Relaxed structures: KTe3O6F

One point defect at a time was put into KTe3O6F: F vacancy; K vacancy; O interstitial. The perfect cell has 44 atoms. Its lattice was held, and the atoms relaxed.

A neutral F vacancy in KTe3O6F (R-3), 44-atom cell, spin-polarized, relaxed in r2SCAN:
{"group": "R3", "cell": {"a": 9.461, "c": 28.247}, "sites": [["F", "3a", 0, 0, 0.1725], ["F", "3a", 0, 0, 0.6735], ["F", "3a", 0, 0, 0.8302], ["K", "3a", 0, 0, 0.0778], ["K", "3a", 0, 0, 0.4285], ["K", "3a", 0, 0, 0.579], ["K", "3a", 0, 0, 0.9268], ["O", "9b", 0.036, 0.4666, 0.5402], ["O", "9b", 0.0372, 0.5602, 0.1889], ["O", "9b", 0.0464, 0.5636, 0.6854], ["O", "9b", 0.0542, 0.4836, 0.0398], ["O", "9b", 0.1278, 0.3552, 0.6436], ["O", "9b", 0.1313, 0.7621, 0.2933], ["O", "9b", 0.1317, 0.7622, 0.7939], ["O", "9b", 0.1391, 0.3648, 0.1437], ["Te", "9b", 0.019, 0.7531, 0.1857], ["Te", "9b", 0.0232, 0.7541, 0.6846], ["Te", "9b", 0.0869, 0.4035, 0.4816], ["Te", "9b", 0.0961, 0.4148, 0.9808]]}

A neutral F vacancy in KTe3O6F (R-3), 44-atom cell, spin-polarized, relaxed in PBEsol:
{"group": "R3", "cell": {"a": 9.476, "c": 27.738}, "sites": [["F", "3a", 0, 0, 0.1709], ["F", "3a", 0, 0, 0.3242], ["F", "3a", 0, 0, 0.8259], ["K", "3a", 0, 0, 0.0721], ["K", "3a", 0, 0, 0.4212], ["K", "3a", 0, 0, 0.5707], ["K", "3a", 0, 0, 0.9227], ["O", "9b", 0.0227, 0.4614, 0.6904], ["O", "9b", 0.0321, 0.4728, 0.1904], ["O", "9b", 0.0346, 0.5704, 0.5407], ["O", "9b", 0.0357, 0.5706, 0.0416], ["O", "9b", 0.1328, 0.3679, 0.7916], ["O", "9b", 0.1447, 0.7727, 0.1437], ["O", "9b", 0.1513, 0.7701, 0.6479], ["O", "9b", 0.1534, 0.3888, 0.2927], ["Te", "9b", 0.0147, 0.2518, 0.6865], ["Te", "9b", 0.0168, 0.2627, 0.1852], ["Te", "9b", 0.0866, 0.6882, 0.9817], ["Te", "9b", 0.0868, 0.6857, 0.4806]]}

A neutral F vacancy in KTe3O6F (R-3), 44-atom cell, spin-polarized, relaxed in HSE06:
{"group": "R3", "cell": {"a": 9.469, "c": 29.023}, "sites": [["F", "3a", 0, 0, 0.1721], ["F", "3a", 0, 0, 0.3256], ["F", "3a", 0, 0, 0.8262], ["K", "3a", 0, 0, 0.0757], ["K", "3a", 0, 0, 0.4198], ["K", "3a", 0, 0, 0.573], ["K", "3a", 0, 0, 0.9211], ["O", "9b", 0.022, 0.4614, 0.6883], ["O", "9b", 0.0313, 0.4722, 0.1881], ["O", "9b", 0.0369, 0.5702, 0.0387], ["O", "9b", 0.0383, 0.5705, 0.5383], ["O", "9b", 0.1356, 0.3715, 0.7945], ["O", "9b", 0.1419, 0.7736, 0.1456], ["O", "9b", 0.1472, 0.7706, 0.6486], ["O", "9b", 0.1513, 0.3886, 0.2949], ["Te", "9b", 0.0146, 0.2532, 0.685], ["Te", "9b", 0.0164, 0.2639, 0.1843], ["Te", "9b", 0.0854, 0.6845, 0.4819], ["Te", "9b", 0.0862, 0.6882, 0.9829]]}

A neutral K vacancy in KTe3O6F (R-3), 44-atom cell, spin-polarized, relaxed in r2SCAN:
{"group": "R3", "cell": {"a": 9.461, "c": 28.247}, "sites": [["F", "3a", 0, 0, 0.1721], ["F", "3a", 0, 0, 0.3266], ["F", "3a", 0, 0, 0.6707], ["F", "3a", 0, 0, 0.8255], ["K", "3a", 0, 0, 0.0772], ["K", "3a", 0, 0, 0.5746], ["K", "3a", 0, 0, 0.9224], ["O", "9b", 0.0292, 0.4629, 0.0396], ["O", "9b", 0.0302, 0.5578, 0.1904], ["O", "9b", 0.0375, 0.5604, 0.6885], ["O", "9b", 0.0398, 0.4675, 0.5399], ["O", "9b", 0.13, 0.7627, 0.2929], ["O", "9b", 0.1353, 0.766, 0.7938], ["O", "9b", 0.1401, 0.3663, 0.6437], ["O", "9b", 0.1415, 0.3628, 0.1461], ["Te", "9b", 0.0138, 0.7508, 0.186], ["Te", "9b", 0.0167, 0.7517, 0.6851], ["Te", "9b", 0.0842, 0.3966, 0.4812], ["Te", "9b", 0.087, 0.4026, 0.9819]]}

A neutral K vacancy in KTe3O6F (R-3), 44-atom cell, spin-polarized, relaxed in PBEsol:
{"group": "R3", "cell": {"a": 9.476, "c": 27.738}, "sites": [["F", "3a", 0, 0, 0.1761], ["F", "3a", 0, 0, 0.3284], ["F", "3a", 0, 0, 0.6745], ["F", "3a", 0, 0, 0.8263], ["K", "3a", 0, 0, 0.0772], ["K", "3a", 0, 0, 0.4266], ["K", "3a", 0, 0, 0.9233], ["O", "9b", 0.0308, 0.4757, 0.1882], ["O", "9b", 0.0319, 0.5696, 0.0415], ["O", "9b", 0.0345, 0.4744, 0.6903], ["O", "9b", 0.0347, 0.5667, 0.5411], ["O", "9b", 0.1276, 0.3599, 0.292], ["O", "9b", 0.1336, 0.3718, 0.7922], ["O", "9b", 0.14, 0.7752, 0.1423], ["O", "9b", 0.1445, 0.7719, 0.6437], ["Te", "9b", 0.0179, 0.2636, 0.6846], ["Te", "9b", 0.0208, 0.2696, 0.1859], ["Te", "9b", 0.0845, 0.6806, 0.4806], ["Te", "9b", 0.0861, 0.6842, 0.9812]]}

A neutral O interstitial in KTe3O6F (R-3), 44-atom cell, relaxed in r2SCAN:
45
Lattice="4.7307 -8.1937 0 -9.4613 0 0 -4.7307 2.7312 -9.4157" pbc="T T T"
Te -8.345 1.907 -9.059
Te -11.973 0.076 -8.943
Te -8.401 -2.249 -8.781
O -4.411 0.221 -8.827
O -2.53 -4.735 -8.743
O -7.57 -3.948 -8.671
O -5.301 -5.351 -8.423
O -2.498 -2.028 -8.285
O -6.555 -1.294 -8.283
O -8.187 1.001 -7.531
K -0.1 -5.51 -7.212
K -4.714 -2.82 -6.888
O -8.908 -2.994 -5.818
O -2.777 1.149 -5.819
O -2.147 -6.145 -5.632
O -5.063 -0.197 -5.353
O -6.518 -4.247 -5.299
Te -5.713 -5.999 -5.195
Te -1.303 -1.984 -5.165
Te -6.973 -0.017 -5.212
O -2.407 -3.555 -5.148
F -9.483 0.048 -4.79
F 0.139 -5.382 -4.482
Te -8.023 -3.378 -4.176
Te -3.586 0.652 -4.166
O -6.962 -1.791 -4.092
Te -2.334 -5.271 -3.985
O -2.724 -1.064 -4.008
O -4.241 -5.214 -3.932
O -6.545 -6.478 -3.549
O -0.417 -2.377 -3.539
O -7.054 0.811 -3.474
K -4.713 -2.722 -2.771
K -9.521 -0.014 -2.177
O -4.345 -0.195 -1.303
O -2.981 -4.451 -1.066
O -7.092 -3.629 -1.139
O -7.27 -0.936 -0.69
Te -1.47 -7.542 -0.622
O -2.118 -1.677 -0.624
Te 2.374 -5.739 -0.488
Te -1.193 -3.395 -0.531
O -5.182 -5.938 -0.432
F -0.075 -5.562 -0.262
F -4.76 -2.459 -0.204

A neutral O interstitial in KTe3O6F (R-3), 44-atom cell, relaxed in PBEsol:
45
Lattice="4.7382 -8.2067 0 -9.4763 0 0 -4.7382 2.7356 -9.2462" pbc="T T T"
Te -8.369 1.902 -8.876
Te -11.985 0.076 -8.786
Te -8.421 -2.253 -8.62
O -4.417 0.228 -8.645
O -2.547 -4.749 -8.547
O -7.607 -3.972 -8.516
O -5.326 -5.368 -8.241
O -2.483 -2.016 -8.102
O -6.569 -1.305 -8.095
O -8.252 0.955 -7.348
K -0.076 -5.514 -7.092
K -4.712 -2.803 -6.749
O -8.923 -2.99 -5.76
O -2.771 1.152 -5.75
O -2.129 -6.139 -5.552
O -5.066 -0.199 -5.28
O -6.507 -4.249 -5.23
Te -5.711 -6.012 -5.106
O -2.416 -3.547 -5.072
Te -1.293 -1.979 -5.082
Te -6.986 0.005 -5.129
F -9.478 0.038 -4.714
F 0.138 -5.385 -4.326
Te -8.029 -3.378 -4.101
Te -3.589 0.657 -4.084
O -6.959 -1.787 -4.016
Te -2.321 -5.262 -3.891
O -2.723 -1.069 -3.913
O -4.241 -5.211 -3.845
O -6.558 -6.483 -3.445
O -0.406 -2.396 -3.442
O -7.042 0.834 -3.363
K -4.707 -2.72 -2.755
K -9.551 -0.022 -2.114
O -4.359 -0.205 -1.312
O -7.144 -3.654 -1.168
O -2.966 -4.474 -1.087
O -7.298 -0.939 -0.72
Te -1.478 -7.558 -0.635
O -2.126 -1.678 -0.614
Te 2.364 -5.74 -0.493
Te -1.188 -3.411 -0.525
O -5.199 -5.954 -0.447
F -0.074 -5.535 -0.311
F -4.807 -2.503 -0.206

A neutral O interstitial in KTe3O6F (R-3), 44-atom cell, relaxed in HSE06:
45
Lattice="4.7344 -8.2002 0 -9.4687 0 0 -4.7344 2.7334 -9.6744" pbc="T T T"
Te -8.314 1.92 -9.326
Te -11.997 0.071 -9.229
O -2.498 -4.724 -9.089
Te -8.392 -2.279 -9.081
O -4.416 0.217 -9.145
O -7.567 -3.968 -8.983
O -5.259 -5.338 -8.698
O -2.534 -2.027 -8.585
O -6.557 -1.317 -8.581
O -8.054 1.117 -7.769
K -0.141 -5.535 -7.342
K -4.73 -2.832 -7.108
O -8.946 -3.03 -5.918
O -2.808 1.181 -5.909
O -2.15 -6.15 -5.724
O -6.551 -4.262 -5.406
O -5.087 -0.168 -5.441
Te -5.747 -6.002 -5.295
Te -1.307 -1.996 -5.266
Te -6.986 -0.001 -5.309
O -2.393 -3.567 -5.242
F -9.511 0.046 -4.944
F 0.114 -5.403 -4.489
Te -8.04 -3.373 -4.3
Te -3.592 0.645 -4.273
O -6.984 -1.792 -4.236
O -2.739 -1.069 -4.155
Te -2.363 -5.273 -4.096
O -4.263 -5.206 -4.071
O -6.554 -6.503 -3.661
O -0.407 -2.359 -3.656
O -7.099 0.818 -3.589
K -4.755 -2.728 -2.755
K -9.502 -0.007 -2.275
O -4.348 -0.24 -1.301
O -7.062 -3.62 -1.152
O -2.985 -4.451 -1.085
O -7.232 -0.95 -0.689
Te -1.431 -7.571 -0.629
Te -1.205 -3.403 -0.554
O -2.13 -1.702 -0.65
O -5.188 -5.906 -0.463
Te 2.382 -5.729 -0.516
F -0.079 -5.59 -0.332
F -4.726 -2.457 -0.103
